Relaxed structures: Mg3ZnS4

In Mg3ZnS4, a fraction x of the S atoms was replaced by Se. Every composition used one cell of 8 atoms with 4 of these sites, and the atoms and the lattice relaxed.

Mg3ZnSeS3 (Amm2), unstable to distortion according to a learned potential, relaxed in PBEsol (VASP):
{"group": "Amm2", "cell": {"a": 3.696, "b": 7.388, "c": 10.364}, "sites": [["Mg", "2a", 0, 0, 0.0028], ["Mg", "4e", 0.5, 0.2427, 0.2508], ["S", "2a", 0, 0, 0.2556], ["S", "4e", 0.5, 0.248, 0.4998], ["Se", "2a", 0, 0, 0.7434], ["Zn", "2a", 0, 0, 0.4969]]}

Mg3ZnSe2S2 (Cmmm), unstable to distortion according to a learned potential, relaxed in PBEsol (VASP):
{"group": "Cmmm", "cell": {"a": 7.535, "b": 10.427, "c": 3.763}, "sites": [["Mg", "2a", 0, 0, 0], ["Mg", "4f", 0.25, 0.25, 0.5], ["S", "4h", 0.2442, 0, 0.5], ["Se", "4i", 0, 0.2613, 0], ["Zn", "2b", 0, 0.5, 0]]}

Mg3ZnSe3S (Amm2), relaxed in PBEsol (VASP):
{"group": "Amm2", "cell": {"a": 3.855, "b": 10.416, "c": 7.82}, "sites": [["Mg", "2a", 0, 0, 0.9785], ["Mg", "4e", 0.5, 0.2389, 0.761], ["S", "2b", 0.5, 0, 0.7772], ["Se", "2b", 0.5, 0, 0.2392], ["Se", "4d", 0, 0.2318, 0.5149], ["Zn", "2a", 0, 0, 0.4534]]}
